Relaxed structures: Ca3GeO5

In Ca3GeO5, every Ge atom was replaced by Si or Pb. Each began in the structure of Ca3GeO5, and the atoms and the lattice relaxed within its symmetry.

Ca3GeO5 (P-43m), relaxed in BEEF-vdW (VASP):
{"group": "P-43m", "cell": {"a": 5.128}, "sites": [["Ca", "3c", 0, 0.5, 0.5], ["Ge", "1a", 0, 0, 0], ["O", "1b", 0.5, 0.5, 0.5], ["O", "4e", 0.1991, 0.1991, 0.1991]]}

Ca3GeO5 (P-43m), relaxed in r2SCAN+rVV10 (our DFT code):
{"group": "P-43m", "cell": {"a": 5.037}, "sites": [["Ca", "3c", 0, 0.5, 0.5], ["Ge", "1a", 0, 0, 0], ["O", "1b", 0.5, 0.5, 0.5], ["O", "4e", 0.1997, 0.1997, 0.1997]]}

Ca3SiO5 (P-43m), relaxed in r2SCAN (our DFT code):
{"group": "P-43m", "cell": {"a": 4.964}, "sites": [["Ca", "3c", 0, 0.5, 0.5], ["O", "1b", 0.5, 0.5, 0.5], ["O", "4e", 0.1891, 0.1891, 0.1891], ["Si", "1a", 0, 0, 0]]}

Ca3SiO5 (P-43m), relaxed in LDA (VASP):
{"group": "P-43m", "cell": {"a": 4.889}, "sites": [["Ca", "3c", 0, 0.5, 0.5], ["O", "1b", 0.5, 0.5, 0.5], ["O", "4e", 0.1921, 0.1921, 0.1921], ["Si", "1a", 0, 0, 0]]}

Ca3SiO5 (P-43m), relaxed in BEEF-vdW (VASP):
{"group": "P-43m", "cell": {"a": 5.03}, "sites": [["Ca", "3c", 0, 0.5, 0.5], ["O", "1b", 0.5, 0.5, 0.5], ["O", "4e", 0.1883, 0.1883, 0.1883], ["Si", "1a", 0, 0, 0]]}

Ca3SiO5 (P-43m), relaxed in r2SCAN+rVV10 (our DFT code):
{"group": "P-43m", "cell": {"a": 4.949}, "sites": [["Ca", "3c", 0, 0.5, 0.5], ["O", "1b", 0.5, 0.5, 0.5], ["O", "4e", 0.1895, 0.1895, 0.1895], ["Si", "1a", 0, 0, 0]]}

Ca3PbO5 (P-43m), unstable to distortion according to a learned potential, relaxed in PBEsol (our DFT code):
{"group": "P-43m", "cell": {"a": 5.251}, "sites": [["Ca", "3c", 0, 0.5, 0.5], ["O", "1b", 0.5, 0.5, 0.5], ["O", "4e", 0.2271, 0.2271, 0.2271], ["Pb", "1a", 0, 0, 0]]}

Ca3PbO5 (P-43m), unstable to distortion according to a learned potential, relaxed in LDA (VASP):
{"group": "P-43m", "cell": {"a": 5.204}, "sites": [["Ca", "3c", 0, 0.5, 0.5], ["O", "1b", 0.5, 0.5, 0.5], ["O", "4e", 0.2309, 0.2309, 0.2309], ["Pb", "1a", 0, 0, 0]]}

Ca3PbO5 (P-43m), unstable to distortion according to a learned potential, relaxed in BEEF-vdW (VASP):
{"group": "P-43m", "cell": {"a": 5.363}, "sites": [["Ca", "3c", 0, 0.5, 0.5], ["O", "1b", 0.5, 0.5, 0.5], ["O", "4e", 0.2259, 0.2259, 0.2259], ["Pb", "1a", 0, 0, 0]]}

Ca3PbO5 (P-43m), unstable to distortion according to a learned potential, relaxed in r2SCAN+rVV10 (our DFT code):
{"group": "P-43m", "cell": {"a": 5.258}, "sites": [["Ca", "3c", 0, 0.5, 0.5], ["O", "1b", 0.5, 0.5, 0.5], ["O", "4e", 0.2251, 0.2251, 0.2251], ["Pb", "1a", 0, 0, 0]]}

Ca3PbO5 (P-43m), unstable to distortion according to a learned potential, relaxed in HSE06 (VASP):
{"group": "P-43m", "cell": {"a": 5.284}, "sites": [["Ca", "3c", 0, 0.5, 0.5], ["O", "1b", 0.5, 0.5, 0.5], ["O", "4e", 0.2218, 0.2218, 0.2218], ["Pb", "1a", 0, 0, 0]]}

Ca3SiO5 (P-43m), held on the lattice of Ca3GeO5, relaxed in r2SCAN (our DFT code):
{"group": "P-43m", "cell": {"a": 5.053}, "sites": [["Ca", "3c", 0, 0.5, 0.5], ["O", "1b", 0.5, 0.5, 0.5], ["O", "4e", 0.1872, 0.1872, 0.1872], ["Si", "1a", 0, 0, 0]]}

Ca3SiO5 (P-43m), held on the lattice of Ca3GeO5, relaxed in PBEsol (our DFT code):
{"group": "P-43m", "cell": {"a": 5.033}, "sites": [["Ca", "3c", 0, 0.5, 0.5], ["O", "1b", 0.5, 0.5, 0.5], ["O", "4e", 0.1888, 0.1888, 0.1888], ["Si", "1a", 0, 0, 0]]}

Ca3SiO5 (P-43m), held on the lattice of Ca3GeO5, relaxed in LDA (VASP):
{"group": "P-43m", "cell": {"a": 4.988}, "sites": [["Ca", "3c", 0, 0.5, 0.5], ["O", "1b", 0.5, 0.5, 0.5], ["O", "4e", 0.19, 0.19, 0.19], ["Si", "1a", 0, 0, 0]]}

Ca3SiO5 (P-43m), held on the lattice of Ca3GeO5, relaxed in BEEF-vdW (VASP):
{"group": "P-43m", "cell": {"a": 5.128}, "sites": [["Ca", "3c", 0, 0.5, 0.5], ["O", "1b", 0.5, 0.5, 0.5], ["O", "4e", 0.1862, 0.1862, 0.1862], ["Si", "1a", 0, 0, 0]]}

Ca3SiO5 (P-43m), held on the lattice of Ca3GeO5, relaxed in r2SCAN+rVV10 (our DFT code):
{"group": "P-43m", "cell": {"a": 5.037}, "sites": [["Ca", "3c", 0, 0.5, 0.5], ["O", "1b", 0.5, 0.5, 0.5], ["O", "4e", 0.1876, 0.1876, 0.1876], ["Si", "1a", 0, 0, 0]]}

Ca3SiO5 (P-43m), held on the lattice of Ca3GeO5, relaxed in HSE06 (VASP):
{"group": "P-43m", "cell": {"a": 5.065}, "sites": [["Ca", "3c", 0, 0.5, 0.5], ["O", "1b", 0.5, 0.5, 0.5], ["O", "4e", 0.1866, 0.1866, 0.1866], ["Si", "1a", 0, 0, 0]]}
